Computed properties of PbCd3Se4 (R3m)

PbCd3Se4 was derived from PbCd3Te4 (R3m; itself made from CdTe by substitution) by replacing Te by Se.

VASP relaxed the cell in PBEsol, with PBE PAW potentials (Se, Cd, Pb_d), a 450 eV cutoff, Gaussian smearing of 0.02 eV. That geometry also served for revTPSS (VASP) and LDA (Quantum ESPRESSO). A copy was also relaxed with the machine-learned potential SevenNet-0.

Computing times, on virtual CPUs of a shared server
Method | k-points | One run
PBEsol (VASP) | 7×7×7 | not given
LDA (Quantum ESPRESSO) | 7×7×7 | 5.8 min on 4 CPUs
revTPSS (VASP) | 7×7×7 | not given
SevenNet-0 | n/a | under 1 s on 1 CPU
One run is the wall time to compute the 8-atom cell from scratch, at fixed geometry with those k-points, plus any analysis of its bands, orbitals and charges, which differs between methods.

A machine-learned potential finds that this structure, once disturbed, distorts and gains at least 39 meV per atom. Spin-orbit coupling is left out of the properties listed below, though the crystal holds Pb. In PBEsol, the conduction edge lies off the points of symmetry and was only roughly located, which at times puts the electron mass 10% or more off. In PBEsol, the valence edge lies off the points of symmetry and was only roughly located, which at times puts the hole mass 10% or more off.

data_PbCd3Se4
_symmetry_space_group_name_H-M 'R3m'
_symmetry_Int_Tables_number 160
_cell_length_a 4.335
_cell_length_b 4.335
_cell_length_c 45.026
_cell_angle_alpha 90
_cell_angle_beta 90
_cell_angle_gamma 120
loop_
_atom_site_label
_atom_site_fract_x
_atom_site_fract_y
_atom_site_fract_z
Cd1 0 0 0.9939
Cd2 0 0 0.2499
Cd3 0 0 0.5058
Se1 0 0 0.9348
Se2 0 0 0.1906
Se3 0 0 0.4465
Se4 0 0 0.68
Pb1 0 0 0.7486

Cd has 4 Se at 2.63 to 2.67 Å; Pb has 4 Se at 2.87 to 3.09 Å.

Property | Method and value
Band gap (eV) | PBEsol gives 0.90, revTPSS gives 1.17, LDA gives 0.78
Formation energy (eV/atom) | PBEsol gives −0.472, SevenNet-0 gives −0.580
Volume per atom (Å³) | PBEsol gives 30.53, SevenNet-0 gives 32.08
Bulk modulus (GPa) | SevenNet-0 gives 38
Harmonic-mean electron mass (m_e) | PBEsol gives 0.206
Harmonic-mean hole mass (m_e) | PBEsol gives 0.72

In PBEsol the gap is indirect; the valence edge is mainly Se p.

At 0 K, SevenNet-0 finds no imaginary vibration in a supercell of 32 atoms.